Au2CdSnSeTe3 (Cm)

Au2CdSnSeTe3 was built from Ag2HgSnSeTe3 (Cm) by replacing Ag by Au, then replacing Hg by Cd.

Method
We optimised the atoms and lattice with plane-wave PBEsol, keeping the symmetry. For comparison we relaxed it with the machine-learned potential PET-OMAD-S and r2SCAN.

Computing times, on virtual CPUs of a shared AMD EPYC server
Method | k-points | One run
PBEsol | 6×6×6 | 2.6 min on 1 CPU
r2SCAN | 6×6×6 | 2.5 min on 1 CPU
HSE06 | 5×5×5 | 1.7 min on 6 CPUs
PET-OMAD-S | n/a | under 1 s on 1 CPU
One run is the wall time to compute the 8-atom cell from scratch, at fixed geometry with those k-points, plus any analysis of its bands, orbitals and charges, which differs between methods.

A machine-learned potential finds that this structure, once disturbed, distorts and gains at least 20 meV per atom. The density of states is a broadened average over interpolated bands, and can be 20% or more from the value at the Fermi level itself.

Structure
{"space_group": "Cm (No. 8)", "abc_angstrom": [8.924, 8.943, 7.625], "angles": [90, 125.37, 90], "sites": [["Se", "2a", 0.8806, 0, 0.7714], ["Au", "4b", 0.0073, 0.2409, 0.9999], ["Sn", "2a", 0.9903, 0, 0.5165], ["Te", "2a", 0.3784, 0, 0.7795], ["Te", "4b", 0.3745, 0.2506, 0.2429], ["Cd", "2a", 0.5113, 0, 0.5195]]}

Properties
Property | PBEsol | PET-OMAD-S | r2SCAN
Formation energy (eV/atom) | −0.126 | −0.107 | −0.211
Volume per atom (Å³) | 31.02 | 31.14 | 31.76
Bulk modulus (GPa) | 49 | n/a | n/a
Density of states at E_F (states/eV per atom) | 0.13 | n/a | 0.05
Shear modulus (GPa) | 13 | n/a | n/a
Debye temperature from elasticity (K) | 144 | n/a | n/a

It has no band gap in PBEsol.

Stability
At 0 K, PBEsol finds no imaginary vibration at the zone centre, though r2SCAN finds a vibration that is very soft or unstable.